Relaxed structures: TaWCN

The amount of O in strained TaWCN was varied, by putting it in place of one N atom in cells of 32 and 16 atoms. In each cell the atoms and the lattice normal to the strained plane relaxed.

TaWCN (Pmm2), under -2% of biaxial strain in the (001) plane (on the ordered crystal's own axes), relaxed in PBEsol (Quantum ESPRESSO):
{"group": "Pmm2", "cell": {"a": 2.791, "b": 2.862, "c": 5.106}, "sites": [["C", "1b", 0, 0.5, 0.6648], ["N", "1a", 0, 0, 0.1692], ["Ta", "1d", 0.5, 0.5, 0.9994], ["W", "1c", 0.5, 0, 0.4999]]}

O substituting for N in TaWCN (Pmm2), under -2% of biaxial strain in the (001) plane (on the ordered crystal's own axes), 12.5% O, relaxed in PBEsol (Quantum ESPRESSO):
{"group": "Fmm2", "cell": {"a": 11.163, "b": 11.449, "c": 10.212}, "sites": [["C", "8c", 0, 0.1243, 0.832], ["C", "8c", 0, 0.1251, 0.3326], ["C", "16e", 0.2499, 0.1254, 0.3326], ["N", "4a", 0, 0, 0.0851], ["N", "8b", 0.25, 0.25, 0.0842], ["N", "8c", 0, 0.2494, 0.5844], ["N", "8d", 0.2494, 0, 0.5849], ["O", "4a", 0, 0, 0.5832], ["Ta", "16e", 0.1249, 0.125, 0], ["Ta", "16e", 0.1261, 0.1259, 0.4988], ["W", "8d", 0.1249, 0, 0.2502], ["W", "8d", 0.1263, 0, 0.7518], ["W", "16e", 0.1249, 0.2497, 0.7497]]}

O substituting for N in TaWCN (Pmm2), under -2% of biaxial strain in the (001) plane (on the ordered crystal's own axes), 25% O, relaxed in PBEsol (Quantum ESPRESSO):
{"group": "Fmm2", "cell": {"a": 5.725, "b": 11.163, "c": 10.222}, "sites": [["C", "8b", 0.25, 0.25, 0.1669], ["C", "8d", 0.2494, 0, 0.1676], ["N", "4a", 0, 0, 0.916], ["N", "8c", 0, 0.2494, 0.4157], ["O", "4a", 0, 0, 0.4166], ["Ta", "16e", 0.2482, 0.126, 0.0009], ["W", "8c", 0, 0.1248, 0.7502], ["W", "8c", 0, 0.1262, 0.2481]]}
